Computed properties of HfMo2TiO8 (Pmmm)

HfMo2TiO8 was modelled from HfW2TiO8 (Pmmm; itself made from TiO2 by substitution) by replacing W by Mo.

GPAW relaxed the cell in PBE, with GPAW's PBE PAW data sets, plane waves to 800 eV, Gaussian smearing of 0.1 eV. That geometry also served for AM05+U (VASP; U = 3 eV on Ti d, U = 4.38 eV on Mo d) and MS2 (VASP). A copy was also relaxed with the machine-learned potential PET-OMat-S.

Computing times, on virtual CPUs of a shared server
Method | k-points | One run
PBE (GPAW) | 11×5×5 | 7.7 min on 8 CPUs
AM05+U (VASP) | 11×5×5 | not given
MS2 (VASP) | 11×5×5 | not given
PET-OMat-S | n/a | under 1 s on 1 CPU
One run is the wall time to compute the 12-atom cell from scratch, at fixed geometry with those k-points, plus any analysis of its bands, orbitals and charges, which differs between methods.

A machine-learned potential finds that this structure, once disturbed, distorts and gains at least 8 meV per atom. The density of states is a broadened average over interpolated bands, and can be 20% or more from the value at the Fermi level itself. PBE often misses the gap of magnetic compounds like this one. The spins were started parallel, and another order may lie lower.

data_HfMo2TiO8
_symmetry_space_group_name_H-M 'Pmmm'
_symmetry_Int_Tables_number 47
_cell_length_a 3.155
_cell_length_b 6.672
_cell_length_c 6.698
_cell_angle_alpha 90
_cell_angle_beta 90
_cell_angle_gamma 90
loop_
_atom_site_label
_atom_site_fract_x
_atom_site_fract_y
_atom_site_fract_z
O1 0.5 0 0.312
O2 0 0.3065 0.5
O3 0.5 0.5 0.195
O4 0 0.2004 0
Ti1 0.5 0.5 0.5
Hf1 0.5 0 0
Mo1 0 0 0.5
Mo2 0 0.5 0

Property | Method and value
Formation energy (eV/atom) | PBE gives −2.427
Spin moment per atom (μB) | PBE gives 0.33, AM05+U gives 0.33, MS2 gives 0.33
Volume per atom (Å³) | PBE gives 11.75, PET-OMat-S gives 11.89
Density of states within 0.4 eV of E_F (states/eV per atom) | PBE gives 0.42, AM05+U gives 0.07, MS2 gives 0.28

It has no band gap in PBE, and the states at the Fermi level are mainly Mo d.

At 0 K, PET-OMat-S finds it unstable, with imaginary vibration at the zone centre (down to 459i cm⁻¹).